Relaxed structures: Na2CdSnCl6

In Na2CdSnCl6, one Cl atom in 24 (site 1 of 2) was replaced by S, Se or I. All runs used one cell of 40 atoms, in which the atoms and the lattice relaxed.

Na2CdSnCl6 (R3), relaxed in HSE06:
{"group": "R3", "cell": {"a": 7.005, "c": 18.88}, "sites": [["Cd", "3a", 0, 0, 0.6971], ["Cl", "9b", 0.0303, 0.3387, 0.7652], ["Cl", "9b", 0.0416, 0.6733, 0.2706], ["Na", "3a", 0, 0, 0.4959], ["Na", "3a", 0, 0, 0.9996], ["Sn", "3a", 0, 0, 0.1994]]}

S substituting for Cl (site 1 of 2) in Na2CdSnCl6 (R3), 1 in 24, spin-polarized, relaxed in HSE06:
40
Lattice="-7.0367 4.029 -6.2463 -0.0267 8.0519 6.2725 7.0398 4.0008 -6.2693" pbc="T T T"
Na -3.533 6.026 -9.261
Na 0.007 12.086 -9.299
Cl -1.005 5.953 -8.096
Cl 2.247 8.267 -8.093
Cl -1.305 9.916 -8.117
Cd -0.021 8.037 -6.857
Na -3.545 10.034 -6.213
Na 0 15.937 -6.158
Na 0.008 4.03 -6.137
Cl 4.534 3.765 -5.077
Cl -2.639 3.853 -5.107
Cl -6.04 6.255 -5.061
Cl 1.108 6.339 -5.104
Cl -2.054 7.99 -5.113
Cl 4.916 8.022 -5.075
Cl 0.947 9.982 -5.06
Cl -2.377 12.231 -4.92
Cl 1.176 13.783 -4.861
Sn -3.551 6.039 -3.761
Sn 3.563 6.034 -3.749
Sn -0.144 11.898 -3.547
Na 3.412 14.086 -3.156
Na 0.058 7.968 -3.069
Cl -1.041 1.965 -1.876
Cl -1.338 5.85 -1.88
Cl 2.217 11.973 -1.867
Cl 2.249 4.193 -1.844
Cl 2.603 7.992 -1.808
Cl -4.507 8.103 -1.841
S -0.894 10.24 -1.824
Cl 5.736 10.213 -1.847
Cl -4.89 11.938 -1.751
Cd -3.218 10.174 -1
Cd -0.029 3.993 -0.58
Cd 3.468 10.107 -0.587
Na -3.556 6.135 0.027
Cl -2.402 8.405 1.1
Cl 0.954 5.821 1.159
Cl 1.488 9.992 1.223
Sn -0.103 8.072 2.508

S substituting for Cl (site 1 of 2) in Na2CdSnCl6 (R3), 1 in 24, spin-polarized, relaxed in PBEsol:
40
Lattice="-6.9697 3.983 -6.1412 -0.0198 8.0009 6.1858 6.9703 3.9612 -6.1573" pbc="T T T"
Na 3.426 5.973 -9.256
Na -3.488 5.956 -9.089
Na -0.011 11.977 -9.12
Cl -0.94 5.908 -7.998
Cl 2.238 8.184 -7.953
Cl -1.3 9.817 -7.968
Cd -0.002 7.979 -6.711
Na -3.498 9.961 -6.077
Na -0.024 3.983 -6.009
Na 0.004 15.806 -6.019
Cl 4.472 3.749 -4.993
Cl -2.645 3.818 -5.038
Cl -5.987 6.198 -4.959
Cl 1.095 6.271 -5.011
Cl -2.03 7.91 -5.024
Cl 4.882 7.953 -4.976
Cl 0.947 9.87 -4.971
Cl -2.354 12.183 -4.867
Cl 1.255 13.643 -4.858
Sn -3.532 6.006 -3.664
Sn 3.511 5.976 -3.654
Sn -0.102 11.821 -3.455
Na 0.039 7.911 -2.997
Cl -1.011 1.94 -1.838
Cl 2.23 4.167 -1.806
Cl -1.329 5.79 -1.848
Cl 2.567 7.928 -1.776
Cl -4.465 8.012 -1.817
S -0.924 10.162 -1.764
Cl 5.67 10.152 -1.813
Cl 2.181 11.848 -1.842
Cl -4.863 11.816 -1.737
Cd -3.221 10.067 -0.876
Cd -0.032 3.961 -0.548
Cd 3.445 9.996 -0.523
Na -3.506 6.078 0.047
Cl -2.387 8.344 1.089
Cl 0.953 5.779 1.153
Cl 1.476 9.929 1.232
Sn -0.073 8.003 2.502

S substituting for Cl (site 1 of 2) in Na2CdSnCl6 (R3), 1 in 24, spin-polarized, relaxed in r2SCAN:
40
Lattice="-6.9847 3.9959 -6.2088 -0.0186 8.0218 6.2492 6.9688 3.9659 -6.2116" pbc="T T T"
Na -3.5 5.973 -9.216
Na -0.019 12.006 -9.235
Cl -0.988 5.922 -8.066
Cl 2.244 8.174 -8.017
Cl -1.294 9.871 -8.036
Cd -0.018 7.995 -6.775
Na -3.513 9.985 -6.18
Na -0.015 3.997 -6.122
Na -0.009 15.844 -6.115
Cl -2.597 3.826 -5.066
Cl -2.051 7.966 -5.063
Cl 4.504 3.751 -5.033
Cl -6.027 6.186 -5.001
Cl 1.072 6.265 -5.05
Cl 4.858 8 -5.011
Cl 0.968 9.901 -4.996
Cl -2.382 12.179 -4.907
Cl 1.233 13.716 -4.888
Sn -3.541 6.018 -3.716
Sn 3.516 5.988 -3.699
Sn -0.126 11.828 -3.489
Na 3.391 14.005 -3.11
Na 0.037 7.93 -3.048
Cl -1.315 5.832 -1.856
Cl -1.053 1.942 -1.847
Cl 2.249 4.136 -1.803
Cl 2.529 7.944 -1.778
Cl -4.505 8.033 -1.825
Cl 5.688 10.14 -1.812
S -0.951 10.178 -1.809
Cl 2.187 11.901 -1.844
Cl -4.853 11.893 -1.739
Cd -3.254 10.092 -0.85
Cd -0.033 3.967 -0.551
Cd 3.44 10.021 -0.524
Na -3.514 6.092 0.004
Cl -2.409 8.332 1.114
Cl 0.984 5.786 1.176
Cl 1.458 9.989 1.253
Sn -0.079 8.026 2.522

Se substituting for Cl (site 1 of 2) in Na2CdSnCl6 (R3), 1 in 24, spin-polarized, relaxed in HSE06:
40
Lattice="-7.0503 4.0168 -6.2521 -0.0224 8.0833 6.3094 7.0604 3.9979 -6.277" pbc="T T T"
Na 3.461 6.029 -9.411
Na -3.521 6.012 -9.272
Na -0.003 12.106 -9.31
Cl -0.981 5.959 -8.121
Cl 2.263 8.273 -8.119
Cl -1.295 9.933 -8.125
Cd -0.012 8.044 -6.879
Na -3.539 10.045 -6.2
Na 0.006 4.074 -6.093
Na -0.009 15.968 -6.142
Cl 1.167 6.353 -5.15
Cl 4.548 3.782 -5.086
Cl -2.676 3.879 -5.071
Cl -6.053 6.239 -5.058
Cl -2.028 7.979 -5.139
Cl 4.947 8.008 -5.082
Cl 0.969 9.988 -5.068
Cl -2.365 12.271 -4.936
Cl 1.206 13.811 -4.856
Sn -3.573 6.039 -3.754
Sn 3.604 6.033 -3.741
Sn -0.103 11.926 -3.559
Na 0.094 7.888 -3.126
Cl -1.019 1.965 -1.888
Cl -1.335 5.832 -1.876
Cl 2.275 4.194 -1.829
Cl 2.621 8.009 -1.8
Cl -4.593 8.085 -1.772
Cl 5.749 10.257 -1.835
Cl 2.235 11.994 -1.843
Se -0.895 10.17 -1.719
Cl -4.92 11.979 -1.713
Cd -3.341 10.155 -0.94
Cd -0.002 3.998 -0.573
Cd 3.475 10.12 -0.557
Na -3.549 6.132 0.045
Cl 0.961 5.829 1.172
Cl -2.434 8.405 1.181
Cl 1.512 10.041 1.269
Sn -0.108 8.103 2.539

Se substituting for Cl (site 1 of 2) in Na2CdSnCl6 (R3), 1 in 24, spin-polarized, relaxed in PBEsol:
40
Lattice="-6.9929 3.998 -6.1656 -0.0101 8.053 6.2135 6.9362 3.9542 -6.1318" pbc="T T T"
Na 3.405 5.975 -9.203
Na -3.499 5.976 -9.116
Na -0.078 12.025 -9.121
Cl -0.931 5.941 -8.05
Cl -1.337 9.85 -7.976
Cl 2.211 8.194 -7.943
Cd -0.036 8.009 -6.725
Na -3.516 10.009 -6.065
Na -0.057 4.031 -5.984
Na -0.049 15.896 -5.993
Cl -2.042 7.926 -5.052
Cl 4.434 3.773 -4.999
Cl -2.669 3.851 -4.992
Cl -6.01 6.228 -4.969
Cl 1.105 6.297 -5.038
Cl 4.853 7.964 -4.955
Cl 0.92 9.897 -4.959
Cl -2.369 12.264 -4.892
Cl 1.307 13.723 -4.913
Sn -3.566 6.041 -3.655
Sn 3.496 5.982 -3.63
Sn -0.123 11.855 -3.455
Na 0.041 7.879 -3.031
Cl -1.335 5.791 -1.854
Cl -0.998 1.949 -1.843
Cl 2.239 4.171 -1.78
Cl -4.548 7.995 -1.788
Cl 2.551 7.957 -1.756
Cl 5.653 10.2 -1.769
Cl 2.145 11.88 -1.833
Se -1.056 10.138 -1.684
Cl -4.905 11.926 -1.733
Cd -3.467 10.081 -0.684
Cd -0.026 3.977 -0.541
Cd 3.417 10.034 -0.5
Na -3.491 6.099 0.047
Cl 0.947 5.81 1.164
Cl -2.406 8.347 1.164
Cl 1.473 10.008 1.262
Sn -0.06 8.051 2.531

Se substituting for Cl (site 1 of 2) in Na2CdSnCl6 (R3), 1 in 24, spin-polarized, relaxed in r2SCAN:
40
Lattice="-7.0008 4.0088 -6.235 -0.007 8.0725 6.2784 6.9381 3.965 -6.1939" pbc="T T T"
Na -3.504 5.997 -9.25
Na 3.391 5.991 -9.317
Cl -0.975 5.952 -8.122
Cl -1.32 9.906 -8.051
Cl 2.225 8.194 -8.015
Cd -0.045 8.023 -6.798
Na -3.523 10.03 -6.175
Na -0.044 4.04 -6.103
Na -0.047 15.943 -6.106
Cl 1.09 6.291 -5.086
Cl -2.051 7.979 -5.1
Cl 4.474 3.779 -5.047
Cl -2.61 3.865 -5.017
Cl -6.039 6.212 -5.015
Cl 4.835 8.009 -4.997
Cl 0.947 9.932 -4.985
Cl 1.303 13.82 -4.958
Cl -2.384 12.258 -4.94
Sn 3.509 5.994 -3.681
Sn -3.568 6.051 -3.706
Sn -0.154 11.848 -3.484
Na 0.045 7.897 -3.085
Na 6.926 8.046 -3.008
Cl -1.038 1.952 -1.855
Cl -1.314 5.834 -1.857
Cl 2.262 4.143 -1.783
Cl -4.581 8.018 -1.792
Cl 2.521 7.979 -1.762
Cl 5.675 10.199 -1.781
Cl 2.15 11.936 -1.842
Se -1.086 10.146 -1.731
Cl -4.881 12.003 -1.747
Cd -3.506 10.109 -0.647
Cd -0.022 3.982 -0.543
Cd 3.418 10.065 -0.508
Na -3.494 6.114 0.007
Cl 0.984 5.81 1.19
Cl -2.424 8.334 1.194
Cl 1.466 10.071 1.28
Sn -0.058 8.075 2.552

I substituting for Cl (site 1 of 2) in Na2CdSnCl6 (R3), 1 in 24, relaxed in HSE06:
40
Lattice="-7.0194 4.021 -6.2714 -0.0031 8.143 6.3402 7.1139 4.0719 -6.3442" pbc="T T T"
Na -3.453 6.045 -9.351
Na 3.604 6.096 -9.328
Cl -0.848 6.017 -8.244
Cl 2.397 8.318 -8.188
Cl -1.19 9.979 -8.177
Cd 0.123 8.098 -6.925
Na 7.029 4.164 -6.373
Na 3.588 10.16 -6.269
Na 0.068 4.099 -6.196
Na -3.424 10.104 -6.239
Cl 1.263 6.307 -5.223
Cl -1.968 7.924 -5.226
Cl 5.076 8.06 -5.159
Cl 4.576 3.86 -5.136
Cl -5.922 6.317 -5.113
Cl 1.066 9.861 -5.116
Cl -2.356 12.439 -5.087
Cl -2.529 3.956 -5.045
Cl 1.481 14.42 -4.999
Sn 3.676 6.081 -3.78
Sn 0.106 12.207 -3.791
Sn -3.491 6.069 -3.748
Na 0.202 7.856 -3.221
Na 7.08 8.182 -3.12
Cl -0.922 2.037 -1.919
Cl 2.342 4.27 -1.878
Cl 2.651 8.083 -1.853
I -1.278 10.191 -1.855
Cl 5.845 10.41 -1.872
Cl -1.257 5.912 -1.838
Cl 2.269 12.042 -1.817
Cl -4.897 12.054 -1.841
Cl -4.689 8.043 -1.669
Cd 0.082 4.084 -0.566
Cd 3.568 10.16 -0.58
Cd -3.774 10.1 -0.431
Cl 1.054 5.887 1.211
Cl 1.512 10.117 1.236
Cl -2.596 8.406 1.339
Sn -0.001 8.161 2.555

I substituting for Cl (site 1 of 2) in Na2CdSnCl6 (R3), 1 in 24, relaxed in PBEsol:
40
Lattice="-6.956 3.9882 -6.1777 -0.0092 8.0508 6.2357 7.0559 4.0353 -6.2586" pbc="T T T"
Na -3.421 5.984 -9.21
Na 3.573 6.053 -9.188
Cl -0.836 5.965 -8.121
Cl 2.363 8.269 -8.095
Cl -1.18 9.898 -8.05
Cd 0.114 8.024 -6.831
Na 6.975 4.122 -6.289
Na 3.561 10.055 -6.184
Na 0.056 4.06 -6.099
Na -3.393 10.006 -6.144
Cl 1.29 6.259 -5.19
Cl 4.542 3.806 -5.064
Cl -1.94 7.847 -5.149
Cl 5.031 7.976 -5.101
Cl 1.06 9.771 -5.052
Cl -2.518 3.883 -4.983
Cl -5.881 6.27 -5.023
Cl -2.335 12.316 -5.031
Cl 1.463 14.256 -4.934
Sn -3.474 6.037 -3.666
Sn 3.643 6.025 -3.714
Sn 0.121 12.079 -3.744
Na 0.209 7.755 -3.19
Na 7.023 8.105 -3.081
Cl -0.908 2.028 -1.899
Cl 2.304 4.243 -1.867
Cl 2.642 8 -1.859
Cl 5.783 10.315 -1.881
Cl -1.268 5.851 -1.821
I -1.26 10.064 -1.847
Cl -4.857 11.918 -1.819
Cl 2.242 11.914 -1.814
Cl -4.602 7.962 -1.681
Cd 0.07 4.042 -0.553
Cd 3.537 10.059 -0.569
Cd -3.709 10.026 -0.41
Cl 1.028 5.832 1.177
Cl 1.499 10.003 1.19
Cl -2.577 8.303 1.324
Sn -0.024 8.072 2.505

I substituting for Cl (site 1 of 2) in Na2CdSnCl6 (R3), 1 in 24, relaxed in r2SCAN:
40
Lattice="-6.9701 3.9924 -6.2368 -0.0049 8.0826 6.3055 7.0683 4.0435 -6.3138" pbc="T T T"
Na -3.418 5.997 -9.314
Na 3.578 6.061 -9.291
Cl -0.847 5.972 -8.21
Cl 2.404 8.257 -8.148
Cl -1.16 9.934 -8.122
Cd 0.134 8.036 -6.889
Na 3.577 10.093 -6.268
Na 0.049 4.064 -6.201
Na -3.386 10.03 -6.235
Cl 1.265 6.229 -5.211
Cl -1.95 7.873 -5.212
Cl 4.573 3.829 -5.104
Cl -5.906 6.239 -5.066
Cl 5.037 8.025 -5.138
Cl 1.107 9.762 -5.077
Cl -2.356 12.331 -5.057
Cl -2.506 3.928 -5.02
Cl 1.45 14.36 -4.942
Sn 3.655 6.039 -3.759
Sn 0.126 12.11 -3.785
Sn -3.481 6.047 -3.716
Na 0.206 7.781 -3.232
Na 7.029 8.127 -3.123
Cl -0.931 2.029 -1.917
Cl 2.34 4.216 -1.864
I -1.272 10.083 -1.859
Cl 5.81 10.32 -1.87
Cl -1.235 5.887 -1.822
Cl 2.603 8.025 -1.837
Cl -4.862 11.985 -1.828
Cl 2.26 11.977 -1.805
Cl -4.696 7.994 -1.629
Cd 3.54 10.088 -0.562
Cd 0.086 4.052 -0.549
Cd -3.747 10.049 -0.396
Na -0.092 0.086 -0.067
Cl 1.091 5.828 1.219
Cl 1.494 10.079 1.241
Cl -2.618 8.325 1.354
Sn -0.005 8.101 2.53
